Relaxed structures: Ni3Pb2S2

Biaxial strain was applied to Ni3Pb2S2 in the (0001) plane. Positive strain is tensile. The atoms and the rest of the lattice relaxed, so that the only stress is the imposed one.

Ni3Pb2S2 (R-3m), relaxed in AM05+U (VASP):
{"group": "R-3m", "cell": {"a": 5.433, "c": 13.29}, "sites": [["Ni", "9d", 0, 0.5, 0.5], ["Pb", "3a", 0, 0, 0], ["Pb", "3b", 0, 0, 0.5], ["S", "6c", 0, 0, 0.2731]]}

Ni3Pb2S2 (R-3m), relaxed in vdW-DF2 (SIESTA):
{"group": "R-3m", "cell": {"a": 5.926, "c": 14.136}, "sites": [["Ni", "9d", 0, 0.5, 0.5], ["Pb", "3a", 0, 0, 0], ["Pb", "3b", 0, 0, 0.5], ["S", "6c", 0, 0, 0.2685]]}

Ni3Pb2S2 (R-3m), -2% biaxial strain in the (0001) plane, relaxed in r2SCAN (VASP):
{"group": "R-3m", "cell": {"a": 5.519, "c": 13.893}, "sites": [["Ni", "9d", 0, 0.5, 0.5], ["Pb", "3a", 0, 0, 0], ["Pb", "3b", 0, 0, 0.5], ["S", "6c", 0, 0, 0.2728]]}

Ni3Pb2S2 (R-3m), -2% biaxial strain in the (0001) plane, relaxed in PBEsol (GPAW):
{"group": "R-3m", "cell": {"a": 5.447, "c": 13.737}, "sites": [["Ni", "9d", 0, 0.5, 0.5], ["Pb", "3a", 0, 0, 0], ["Pb", "3b", 0, 0, 0.5], ["S", "6c", 0, 0, 0.2754]]}

Ni3Pb2S2 (R-3m), -2% biaxial strain in the (0001) plane, relaxed in AM05+U (VASP):
{"group": "R-3m", "cell": {"a": 5.325, "c": 13.506}, "sites": [["Ni", "9d", 0, 0.5, 0.5], ["Pb", "3a", 0, 0, 0], ["Pb", "3b", 0, 0, 0.5], ["S", "6c", 0, 0, 0.2742]]}

Ni3Pb2S2 (R-3m), -2% biaxial strain in the (0001) plane, relaxed in vdW-DF2 (SIESTA):
{"group": "R-3m", "cell": {"a": 5.807, "c": 14.464}, "sites": [["Ni", "9d", 0, 0.5, 0.5], ["Pb", "3a", 0, 0, 0], ["Pb", "3b", 0, 0, 0.5], ["S", "6c", 0, 0, 0.2693]]}

Ni3Pb2S2 (R-3m), -1% biaxial strain in the (0001) plane, relaxed in r2SCAN (VASP):
{"group": "R-3m", "cell": {"a": 5.575, "c": 13.73}, "sites": [["Ni", "9d", 0, 0.5, 0.5], ["Pb", "3a", 0, 0, 0], ["Pb", "3b", 0, 0, 0.5], ["S", "6c", 0, 0, 0.2725]]}

Ni3Pb2S2 (R-3m), -1% biaxial strain in the (0001) plane, relaxed in PBEsol (GPAW):
{"group": "R-3m", "cell": {"a": 5.502, "c": 13.597}, "sites": [["Ni", "9d", 0, 0.5, 0.5], ["Pb", "3a", 0, 0, 0], ["Pb", "3b", 0, 0, 0.5], ["S", "6c", 0, 0, 0.2749]]}

Ni3Pb2S2 (R-3m), -1% biaxial strain in the (0001) plane, relaxed in AM05+U (VASP):
{"group": "R-3m", "cell": {"a": 5.379, "c": 13.395}, "sites": [["Ni", "9d", 0, 0.5, 0.5], ["Pb", "3a", 0, 0, 0], ["Pb", "3b", 0, 0, 0.5], ["S", "6c", 0, 0, 0.2737]]}

Ni3Pb2S2 (R-3m), -1% biaxial strain in the (0001) plane, relaxed in vdW-DF2 (SIESTA):
{"group": "R-3m", "cell": {"a": 5.866, "c": 14.28}, "sites": [["Ni", "9d", 0, 0.5, 0.5], ["Pb", "3a", 0, 0, 0], ["Pb", "3b", 0, 0, 0.5], ["S", "6c", 0, 0, 0.269]]}

Ni3Pb2S2 (R-3m), +1% biaxial strain in the (0001) plane, relaxed in r2SCAN (VASP):
{"group": "R-3m", "cell": {"a": 5.688, "c": 13.488}, "sites": [["Ni", "9d", 0, 0.5, 0.5], ["Pb", "3a", 0, 0, 0], ["Pb", "3b", 0, 0, 0.5], ["S", "6c", 0, 0, 0.2713]]}

Ni3Pb2S2 (R-3m), +1% biaxial strain in the (0001) plane, relaxed in PBEsol (GPAW):
{"group": "R-3m", "cell": {"a": 5.613, "c": 13.375}, "sites": [["Ni", "9d", 0, 0.5, 0.5], ["Pb", "3a", 0, 0, 0], ["Pb", "3b", 0, 0, 0.5], ["S", "6c", 0, 0, 0.2736]]}

Ni3Pb2S2 (R-3m), +1% biaxial strain in the (0001) plane, relaxed in AM05+U (VASP):
{"group": "R-3m", "cell": {"a": 5.488, "c": 13.192}, "sites": [["Ni", "9d", 0, 0.5, 0.5], ["Pb", "3a", 0, 0, 0], ["Pb", "3b", 0, 0, 0.5], ["S", "6c", 0, 0, 0.2724]]}

Ni3Pb2S2 (R-3m), +1% biaxial strain in the (0001) plane, relaxed in vdW-DF2 (SIESTA):
{"group": "R-3m", "cell": {"a": 5.985, "c": 13.987}, "sites": [["Ni", "9d", 0, 0.5, 0.5], ["Pb", "3a", 0, 0, 0], ["Pb", "3b", 0, 0, 0.5], ["S", "6c", 0, 0, 0.268]]}

Ni3Pb2S2 (R-3m), +2% biaxial strain in the (0001) plane, relaxed in r2SCAN (VASP):
{"group": "R-3m", "cell": {"a": 5.744, "c": 13.375}, "sites": [["Ni", "9d", 0, 0.5, 0.5], ["Pb", "3a", 0, 0, 0], ["Pb", "3b", 0, 0, 0.5], ["S", "6c", 0, 0, 0.2707]]}

Ni3Pb2S2 (R-3m), +2% biaxial strain in the (0001) plane, relaxed in PBEsol (GPAW):
{"group": "R-3m", "cell": {"a": 5.669, "c": 13.27}, "sites": [["Ni", "9d", 0, 0.5, 0.5], ["Pb", "3a", 0, 0, 0], ["Pb", "3b", 0, 0, 0.5], ["S", "6c", 0, 0, 0.2729]]}

Ni3Pb2S2 (R-3m), +2% biaxial strain in the (0001) plane, relaxed in AM05+U (VASP):
{"group": "R-3m", "cell": {"a": 5.542, "c": 13.099}, "sites": [["Ni", "9d", 0, 0.5, 0.5], ["Pb", "3a", 0, 0, 0], ["Pb", "3b", 0, 0, 0.5], ["S", "6c", 0, 0, 0.2717]]}

Ni3Pb2S2 (R-3m), +2% biaxial strain in the (0001) plane, relaxed in vdW-DF2 (SIESTA):
{"group": "R-3m", "cell": {"a": 6.044, "c": 13.857}, "sites": [["Ni", "9d", 0, 0.5, 0.5], ["Pb", "3a", 0, 0, 0], ["Pb", "3b", 0, 0, 0.5], ["S", "6c", 0, 0, 0.2673]]}

Ni3Pb2S2 (R-3m), +2% biaxial strain in the (0001) plane, other dimensions held, relaxed in r2SCAN (VASP):
{"group": "R-3m", "cell": {"a": 5.744, "c": 13.604}, "sites": [["Ni", "9d", 0, 0.5, 0.5], ["Pb", "3a", 0, 0, 0], ["Pb", "3b", 0, 0, 0.5], ["S", "6c", 0, 0, 0.2694]]}

Ni3Pb2S2 (R-3m), +2% biaxial strain in the (0001) plane, other dimensions held, relaxed in PBEsol (GPAW):
{"group": "R-3m", "cell": {"a": 5.669, "c": 13.479}, "sites": [["Ni", "9d", 0, 0.5, 0.5], ["Pb", "3a", 0, 0, 0], ["Pb", "3b", 0, 0, 0.5], ["S", "6c", 0, 0, 0.2718]]}

Ni3Pb2S2 (R-3m), +2% biaxial strain in the (0001) plane, other dimensions held, relaxed in AM05+U (VASP):
{"group": "R-3m", "cell": {"a": 5.542, "c": 13.294}, "sites": [["Ni", "9d", 0, 0.5, 0.5], ["Pb", "3a", 0, 0, 0], ["Pb", "3b", 0, 0, 0.5], ["S", "6c", 0, 0, 0.2707]]}

Ni3Pb2S2 (R-3m), +2% biaxial strain in the (0001) plane, other dimensions held, relaxed in vdW-DF2 (SIESTA):
{"group": "R-3m", "cell": {"a": 6.044, "c": 14.144}, "sites": [["Ni", "9d", 0, 0.5, 0.5], ["Pb", "3a", 0, 0, 0], ["Pb", "3b", 0, 0, 0.5], ["S", "6c", 0, 0, 0.2659]]}
